DyAuPd4 (F-43m)

This crystal was built from ErAuCu4 (F-43m) by replacing Cu by Pd, then replacing Er by Dy.

Our DFT code relaxed the cell in PBEsol, with our DFT code's soft PAW datasets, plane waves to 420 eV, Gaussian smearing of 0.1 eV. A copy was also relaxed with the hybrid HSE06 (our DFT code).

Computing times, on virtual CPUs of a shared AMD EPYC server
Method | k-points | One run
PBEsol (our DFT code) | 9×9×9 | 2.3 min on 1 CPU
r2SCAN (our DFT code) | 9×9×9 | 2.4 min on 1 CPU
HSE06 (our DFT code) | 7×7×7 | 2 min on 16 CPUs
HISS (our DFT code) | 7×7×7 | 3.7 min on 16 CPUs
One run is the wall time to compute the 6-atom cell from scratch, at fixed geometry with those k-points, plus any analysis of its bands, orbitals and charges, which differs between methods.

PBEsol: Without U the 4f levels lie too near the Fermi level. HSE06: An open 4f shell can settle in one of several states, which need not be the lowest. HSE06 tends to make a metal's bands too wide and its moments too large, so a GGA is often nearer to measurement. The density of states is a broadened average over interpolated bands, and can be 20% or more from the value at the Fermi level itself. The spins were started parallel, and another order may lie lower.

Formation energy (eV/atom): PBEsol gives −0.535
Spin moment per atom (μB): PBEsol gives 0.83, HSE06 gives 0.74
Volume per atom (Å³): PBEsol gives 16.90, HSE06 gives 17.68
Density of states at E_F (states/eV per atom): PBEsol gives 1.89, HSE06 gives 1.70

It has no band gap in PBEsol, and the states at the Fermi level are mainly Dy f and Pd d. It has none in HSE06 either. All-electron PBEsol in the program FLEUR disagrees on the density of states at E_F, giving 3.29 states/eV per atom. Rev-vdW-DF2+U+SOC in the program VASP disagrees on the density of states at E_F, giving 0.61 states/eV per atom. MS0 in the program VASP has no result, as it failed a test of convergence.

At 0 K, the machine-learned potential PET-OMat-S finds a vibration that is very soft or unstable.

The crystal is cubic (F-43m). Its primitive cell in POSCAR format:
DyAuPd4
1.0
0 3.7015 3.7015
3.7015 0 3.7015
3.7015 3.7015 0
Pd Dy Au
4 1 1
Direct
0.3754 0.8739 0.3754
0.3754 0.3754 0.8739
0.3754 0.3754 0.3754
0.8739 0.3754 0.3754
0 0 0
0.75 0.75 0.75